Computed properties of Nb2S5 (Pmmn)

This crystal was built from Ta2O5 (I4/mmm) by replacing Ta by Nb, then replacing O by S, then relaxing it anew from a structure of space group Pmmn.

Structure relaxed by LDA in the program VASP.

Computing times, on virtual CPUs of a shared server
Method | k-points | One run
LDA (VASP) | 5×2×5 | 5.3 min on 1 CPU
One run is the wall time to compute the 14-atom cell from scratch, at fixed geometry with those k-points, plus any analysis of its bands, orbitals and charges, which differs between methods.

The formation energy's elemental references include the S8 molecule.

Method | Formation energy (eV/atom) | Volume per atom (Å³)
LDA | −0.731 | 24.51

It has no band gap in LDA. The tight-binding model GFN1-xTB has no result, as it relaxes the crystal to another structure. The machine-learned potential PET-MAD-S 1.6 has no result, as it relaxes the crystal to another structure.

{"space_group": "Pmmn (No. 59, origin choice 1)", "abc_angstrom": [4.594, 15.076, 4.954], "angles": [90, 90, 90], "sites": [["S", "4e", 0, 0.3164, 0.0168], ["S", "4e", 0, 0.152, 0.5428], ["S", "2a", 0, 0, 0.9935], ["Nb", "4e", 0, 0.1501, 0.1079]]}

Nb has 6 S at 2.15 to 2.80 Å.